Relaxed structures: VFePt2

Superlattices of VFePt2 and VFeNi2 were built with (001) interfaces. Each has n planes of Pt and then n of Ni, and n was varied. Each stands free: its atoms and lattice relaxed, so the two kinds of layer share one in-plane lattice. The two pure crystals are given unstrained, in the same structure.

VFePt2 (P4/mmm), spin-polarized, relaxed in PBEsol (VASP) (doubtful):
{"group": "P4/mmm", "cell": {"a": 3.78, "c": 3.786}, "sites": [["Fe", "1c", 0.5, 0.5, 0], ["Pt", "2e", 0, 0.5, 0.5], ["V", "1a", 0, 0, 0]]}

VFePt2 (P4/mmm), spin-polarized, relaxed in LDA (GPAW) (doubtful):
{"group": "P4/mmm", "cell": {"a": 3.736, "c": 3.753}, "sites": [["Fe", "1c", 0.5, 0.5, 0], ["Pt", "2e", 0, 0.5, 0.5], ["V", "1a", 0, 0, 0]]}

VFeNiPt (P4/mmm), 1 + 1 superlattice, spin-polarized, relaxed in LDA (Quantum ESPRESSO) (doubtful):
{"group": "P4/mmm", "cell": {"a": 3.638, "c": 7.177}, "sites": [["Fe", "2h", 0.5, 0.5, 0.2339], ["Ni", "2f", 0, 0.5, 0], ["Pt", "2e", 0, 0.5, 0.5], ["V", "2g", 0, 0, 0.2319]]}

VFeNiPt (P4/mmm), 2 + 2 superlattice, spin-polarized, relaxed in PBEsol (VASP) (doubtful):
{"group": "P4/mmm", "cell": {"a": 3.685, "c": 14.496}, "sites": [["Fe", "1c", 0.5, 0.5, 0], ["Fe", "1d", 0.5, 0.5, 0.5], ["Fe", "2h", 0.5, 0.5, 0.2344], ["Ni", "4i", 0, 0.5, 0.1171], ["Pt", "4i", 0, 0.5, 0.3669], ["V", "1a", 0, 0, 0], ["V", "1b", 0, 0, 0.5], ["V", "2g", 0, 0, 0.2331]]}
